Relaxed structures: MgZnSe2

The amount of Al in MgZnSe2 was varied, by putting it in place of one Zn atom in cells of 64, 32 and 16 atoms. In each cell the atoms and the lattice relaxed.

MgZnSe2 (Pmn21), relaxed in r2SCAN:
{"group": "Pmn2_1", "cell": {"a": 4.097, "b": 8.234, "c": 5.803}, "sites": [["Mg", "2a", 0, 0.1314, 0.9996], ["Se", "2a", 0, 0.3831, 0.7354], ["Se", "2a", 0, 0.8682, 0.7617], ["Zn", "2a", 0, 0.619, 0.9951]]}

Al substituting for Zn in MgZnSe2 (Pmn21), 6.25% Al, relaxed in r2SCAN:
64
Lattice="-8.2485 8.2339 0.0005 -8.2485 -8.2339 -0.0005 8.2485 0.0006 11.5957" pbc="T T T"
Mg -8.248 -7.147 0.004
Mg -12.374 1.082 0.008
Mg -8.248 1.072 0.005
Mg -4.123 1.082 0.008
Se -10.31 -3.152 1.348
Se -6.187 -3.152 1.348
Se -10.31 5.08 1.363
Se -6.187 5.08 1.363
Se -6.192 -7.141 1.521
Se -10.305 1.075 1.518
Se -6.192 1.075 1.518
Se -2.056 1.093 1.522
Zn -6.141 -5.082 2.859
Mg -10.338 -1.094 2.881
Mg -6.158 -1.094 2.881
Mg -2.059 -1.081 2.896
Zn -10.302 3.134 2.872
Zn -6.195 3.134 2.872
Zn -2.108 3.152 2.859
Mg -6.19 7.153 2.897
Se -4.113 -5.072 4.259
Se -8.248 -5.031 4.283
Se -8.248 3.152 4.26
Se -4.136 3.162 4.259
Se -8.248 -1.137 4.434
Se -4.122 -1.078 4.403
Se 0 -1.083 4.405
Se -4.126 7.155 4.404
Mg -4.123 -7.147 5.788
Al -8.248 -3.14 5.816
Zn -4.076 -3.127 5.767
Zn 0 -3.136 5.791
Mg -8.248 1.104 5.814
Mg -4.125 1.087 5.789
Mg 0 1.065 5.804
Zn -4.172 5.107 5.767
Se -6.194 -3.161 7.139
Se -2.055 5.073 7.139
Se -2.055 -3.155 7.169
Se -6.194 5.078 7.17
Se -2.066 -7.149 7.304
Se -6.183 1.085 7.304
Se -2.064 1.084 7.302
Se 2.064 1.084 7.302
Zn -2.062 -5.098 8.676
Mg -6.192 -1.064 8.705
Mg -2.063 -1.083 8.697
Mg 2.063 -1.083 8.697
Zn -6.187 3.136 8.677
Zn -2.052 3.102 8.696
Zn 2.052 3.102 8.696
Mg -2.056 7.17 8.706
Se -4.13 -5.08 10.057
Se 0 -5.087 10.058
Se -4.118 3.154 10.058
Se 0 3.154 10.072
Se -4.13 -1.08 10.207
Se 0 -1.08 10.206
Se 4.13 -1.08 10.207
Se 0 7.152 10.215
Zn -4.136 -3.133 11.563
Zn 0 -3.137 11.551
Zn 4.136 -3.133 11.563
Zn 0 5.103 11.581

Al substituting for Zn in MgZnSe2 (Pmn21), 6.25% Al, relaxed in PBEsol:
64
Lattice="-8.2046 8.2126 0.0007 -8.2046 -8.2126 -0.0007 8.2046 0.001 11.5574" pbc="T T T"
Mg -8.205 -7.12 0.002
Mg -12.308 1.088 0.008
Mg -8.205 1.078 0.002
Mg -4.101 1.088 0.008
Se -10.255 -3.155 1.333
Se -6.154 -3.155 1.333
Se -10.255 5.055 1.35
Se -6.154 5.055 1.35
Se -6.159 -7.116 1.529
Se -10.25 1.08 1.525
Se -6.159 1.08 1.525
Se -2.045 1.096 1.53
Zn -6.11 -5.063 2.849
Mg -10.284 -1.1 2.866
Mg -6.125 -1.1 2.866
Mg -2.048 -1.087 2.883
Zn -10.247 3.13 2.862
Zn -6.162 3.13 2.862
Zn -2.094 3.149 2.85
Mg -6.157 7.125 2.884
Se -8.205 -5.018 4.249
Se -4.09 -5.048 4.235
Se -8.205 3.157 4.237
Se -4.115 3.165 4.236
Se -8.205 -1.131 4.423
Se -4.1 -1.082 4.401
Se 0 -1.091 4.402
Se -4.104 7.131 4.402
Zn -4.052 -3.123 5.742
Zn -4.153 5.09 5.743
Mg -4.102 -7.119 5.766
Al -8.205 -3.136 5.798
Zn 0 -3.133 5.769
Mg -8.205 1.11 5.792
Mg -4.103 1.093 5.767
Mg 0 1.069 5.78
Se -6.145 -3.165 7.115
Se -2.043 -3.158 7.137
Se -2.059 5.048 7.115
Se -6.162 5.054 7.138
Se -2.055 -7.123 7.292
Se -6.149 1.089 7.293
Se -2.053 1.089 7.289
Se 2.053 1.089 7.289
Zn -2.051 -5.082 8.647
Zn -6.153 3.131 8.648
Mg -6.159 -1.068 8.676
Mg -2.053 -1.087 8.666
Mg 2.053 -1.087 8.666
Zn -2.041 3.099 8.667
Zn 2.041 3.099 8.667
Mg -2.046 7.145 8.677
Se -4.107 -5.057 10.016
Se 0 -5.063 10.016
Se -4.098 3.156 10.017
Se 0 3.157 10.031
Se -4.107 -1.083 10.188
Se 0 -1.084 10.184
Se 4.107 -1.083 10.188
Se 0 7.127 10.195
Zn -4.114 -3.129 11.524
Zn 0 -3.133 11.512
Zn 4.114 -3.129 11.524
Zn 0 5.086 11.542

Al substituting for Zn in MgZnSe2 (Pmn21), 12.5% Al, relaxed in r2SCAN:
32
Lattice="-8.2716 0.0022 -5.8249 8.2716 0.0022 -5.8249 0 -8.262 -5.8217" pbc="T T T"
Se 0 -5.049 -13.156
Mg -4.139 -7.172 -11.65
Mg 4.139 -7.172 -11.65
Mg 0 -7.194 -11.642
Al 0 -3.137 -11.65
Se -2.04 -3.17 -10.296
Se 2.04 -3.17 -10.296
Se -6.204 -7.166 -10.124
Se -2.064 -7.181 -10.137
Se 2.064 -7.181 -10.137
Se 6.204 -7.166 -10.124
Zn -6.159 -5.104 -8.766
Zn 6.159 -5.104 -8.766
Zn -2.049 -5.155 -8.738
Zn 2.049 -5.155 -8.738
Mg -2.06 -1.061 -8.735
Mg 2.06 -1.061 -8.735
Se -4.119 -5.092 -7.364
Se 4.119 -5.092 -7.364
Se 0 -5.102 -7.349
Se -4.133 -1.079 -7.232
Se 0 -1.086 -7.226
Se 4.133 -1.079 -7.232
Zn -4.104 -3.133 -5.872
Zn 4.104 -3.133 -5.872
Mg 0 -7.16 -5.795
Zn 0 -3.138 -5.836
Se -2.07 -3.165 -4.45
Se 2.07 -3.165 -4.45
Mg -2.094 -1.089 -2.936
Mg 2.094 -1.089 -2.936
Se 0 -1.131 -1.372

Al substituting for Zn in MgZnSe2 (Pmn21), 12.5% Al, relaxed in PBEsol:
32
Lattice="-8.2196 0.002 -5.8077 8.2196 0.002 -5.8077 0 -8.245 -5.8048" pbc="T T T"
Se 0 -5.042 -13.14
Mg 0 -7.175 -11.612
Mg -4.114 -7.149 -11.618
Mg 4.114 -7.149 -11.618
Al 0 -3.139 -11.622
Se -2.039 -3.175 -10.267
Se 2.039 -3.175 -10.267
Se -2.052 -7.156 -10.094
Se 2.052 -7.156 -10.094
Se -6.164 -7.143 -10.079
Se 6.164 -7.143 -10.079
Zn -6.121 -5.088 -8.741
Zn -2.035 -5.138 -8.715
Zn 2.035 -5.138 -8.715
Zn 6.121 -5.088 -8.741
Mg -2.048 -1.066 -8.71
Mg 2.048 -1.066 -8.71
Se -4.092 -5.072 -7.351
Se 4.092 -5.072 -7.351
Se 0 -5.08 -7.335
Se -4.109 -1.084 -7.194
Se 0 -1.096 -7.189
Se 4.109 -1.084 -7.194
Zn -4.079 -3.133 -5.859
Zn 4.079 -3.133 -5.859
Mg 0 -7.137 -5.78
Zn 0 -3.139 -5.821
Se -2.057 -3.169 -4.447
Se 2.057 -3.169 -4.447
Mg -2.082 -1.093 -2.932
Mg 2.082 -1.093 -2.932
Se 0 -1.126 -1.362

Al substituting for Zn in MgZnSe2 (Pmn21), 25% Al, relaxed in r2SCAN:
16
Lattice="-4.2419 -0.0012 -5.729 4.2419 -0.0012 -5.729 0 -8.1974 -0.0017" pbc="T T T"
Se 0 -5.02 -7.251
Se 0 -1.124 -7.105
Mg 0 -7.115 -5.678
Al 0 -3.129 -5.69
Se -2.11 -3.144 -4.435
Se 2.11 -3.144 -4.435
Se -2.137 -7.119 -4.254
Se 2.137 -7.119 -4.254
Zn -2.079 -5.085 -2.852
Zn 2.079 -5.085 -2.852
Mg -2.096 -1.079 -2.863
Mg 2.096 -1.079 -2.863
Se 0 -5.054 -1.536
Se 0 -1.067 -1.406
Mg 0 -7.115 -0.001
Zn 0 -3.109 -0.02

Al substituting for Zn in MgZnSe2 (Pmn21), 25% Al, relaxed in PBEsol:
16
Lattice="-4.2116 -0.0029 -5.7227 4.2116 -0.0029 -5.7227 0 -8.1801 -0.0041" pbc="T T T"
Se 0 -5.012 -7.259
Se 0 -1.122 -7.085
Mg 0 -7.094 -5.674
Al 0 -3.131 -5.683
Se -2.114 -3.151 -4.43
Se 2.114 -3.151 -4.43
Se -2.123 -7.098 -4.238
Se 2.123 -7.098 -4.238
Zn -2.069 -5.073 -2.856
Zn 2.069 -5.073 -2.856
Mg -2.083 -1.084 -2.861
Mg 2.083 -1.084 -2.861
Se 0 -5.033 -1.545
Se 0 -1.069 -1.392
Mg 0 -7.091 -0.004
Zn 0 -3.106 -0.037
